Relaxed structures: PdNi5GeSi5

In PdNi5GeSi5, every Ni atom was replaced by Co, Ru or Pt. Each began in the structure of PdNi5GeSi5, and the atoms and the lattice relaxed within its symmetry.

PdRu5GeSi5 (Pmm2), held on the lattice of PdNi5GeSi5, relaxed in PBEsol:
{"group": "Pmm2", "cell": {"a": 3.105, "b": 3.262, "c": 14.261}, "sites": [["Ge", "1d", 0.5, 0.5, 0.9504], ["Pd", "1d", 0.5, 0.5, 0.4445], ["Ru", "1a", 0, 0, 0.2275], ["Ru", "1a", 0, 0, 0.5532], ["Ru", "1a", 0, 0, 0.8885], ["Ru", "1d", 0.5, 0.5, 0.1124], ["Ru", "1d", 0.5, 0.5, 0.7738], ["Si", "1a", 0, 0, 0.0517], ["Si", "1a", 0, 0, 0.385], ["Si", "1a", 0, 0, 0.7126], ["Si", "1d", 0.5, 0.5, 0.2847], ["Si", "1d", 0.5, 0.5, 0.6157]]}
